Computed properties of Y2TiNbSi2 (P-4m2)

This crystal was built from Y2TaNbSi2 (P-4m2) by replacing Ta by Ti.

Structure relaxed by r2SCAN in our DFT code. Also run on that structure: the hybrid HSE06 (our DFT code).

Computing times, on virtual CPUs of a shared AMD EPYC server
Method | k-points | One run
r2SCAN (our DFT code) | 9×9×5 | 70 s on 1 CPU
r2SCAN+D3(BJ)-ATM (our DFT code) | 9×9×5 | 69 s on 1 CPU
HSE06 (our DFT code) | 7×7×4 | 2.2 min on 4 CPUs
One run is the wall time to compute the 6-atom cell from scratch, at fixed geometry with those k-points, plus any analysis of its bands, orbitals and charges, which differs between methods.

The plasma energy is the unscreened one, from the bands' slopes on the Fermi surface, which was sampled on a fine grid of its own, and not on the k-mesh. It is not the plasmon's energy, which is shifted by transitions between bands. Among metals that have been measured, Drude fits to optical data mostly come within 10% of such values for simple and noble metals. They are up to about 40% lower for transition metals and their compounds, and lower still for strongly correlated ones. The mean over directions is a root mean square, and can be far from the value in any one direction: here the values in the basal plane and along c differ by a factor of up to 1.8. HSE06 tends to make a metal's bands too wide and its moments too large, so a GGA is often nearer to measurement. The spins were started parallel, and another order may lie lower.

data_Y2TiNbSi2
_symmetry_space_group_name_H-M 'P-4m2'
_symmetry_Int_Tables_number 115
_cell_length_a 4.004
_cell_length_b 4.004
_cell_length_c 7.742
_cell_angle_alpha 90
_cell_angle_beta 90
_cell_angle_gamma 90
loop_
_atom_site_label
_atom_site_fract_x
_atom_site_fract_y
_atom_site_fract_z
Si1 0.5 0 0.236
Y1 0 0.5 0.3478
Nb1 0.5 0.5 0
Ti1 0 0 0

Property | r2SCAN | HSE06
Formation energy (eV/atom) | −0.735 | n/a
Spin moment per atom (μB) | 0.12 | 0.05
Volume per atom (Å³) | 20.69 | n/a
Drude plasma energy (mean over directions), in eV | 2.65 | n/a

It has no band gap in r2SCAN, and the states at the Fermi level are mainly Y d and Ti d. It has none in HSE06 either. In VASP, PBEsol gives a spin moment per atom of 0.00 μB (while in our DFT code it gives 0.08 μB) and a Drude plasma energy (mean over directions) of 2.45 eV (while in our DFT code it gives 2.59 eV). OFR2 in the program VASP has no result, as it failed a test of convergence.

At 0 K, PBEsol in our DFT code finds no imaginary vibration at the zone centre.